Relaxed structures: MnGa4

In MnGa4, every Mn atom was replaced by Cr or Fe. Each began in the structure of MnGa4, and the atoms and the lattice relaxed within its symmetry.

MnGa4 (Im-3m), spin-polarized, relaxed in PBE+rVV10L (VASP):
{"group": "Im-3m", "cell": {"a": 5.579}, "sites": [["Ga", "8c", 0.25, 0.25, 0.25], ["Mn", "2a", 0, 0, 0]]}

MnGa4 (Im-3m), spin-polarized, relaxed in MS2 (VASP):
{"group": "Im-3m", "cell": {"a": 5.494}, "sites": [["Ga", "8c", 0.25, 0.25, 0.25], ["Mn", "2a", 0, 0, 0]]}

CrGa4 (Im-3m), relaxed in PBEsol (GPAW):
{"group": "Im-3m", "cell": {"a": 5.591}, "sites": [["Cr", "2a", 0, 0, 0], ["Ga", "8c", 0.25, 0.25, 0.25]]}

CrGa4 (Im-3m), relaxed in PBE+rVV10L (VASP):
{"group": "Im-3m", "cell": {"a": 5.636}, "sites": [["Cr", "2a", 0, 0, 0], ["Ga", "8c", 0.25, 0.25, 0.25]]}

CrGa4 (Im-3m), relaxed in MS2 (VASP):
{"group": "Im-3m", "cell": {"a": 5.542}, "sites": [["Cr", "2a", 0, 0, 0], ["Ga", "8c", 0.25, 0.25, 0.25]]}

FeGa4 (Im-3m), relaxed in PBEsol (GPAW) (doubtful):
{"group": "Im-3m", "cell": {"a": 5.496}, "sites": [["Fe", "2a", 0, 0, 0], ["Ga", "8c", 0.25, 0.25, 0.25]]}

FeGa4 (Im-3m), relaxed in PBE+rVV10L (VASP) (doubtful):
{"group": "Im-3m", "cell": {"a": 5.531}, "sites": [["Fe", "2a", 0, 0, 0], ["Ga", "8c", 0.25, 0.25, 0.25]]}

FeGa4 (Im-3m), relaxed in MS2 (VASP) (doubtful):
{"group": "Im-3m", "cell": {"a": 5.482}, "sites": [["Fe", "2a", 0, 0, 0], ["Ga", "8c", 0.25, 0.25, 0.25]]}
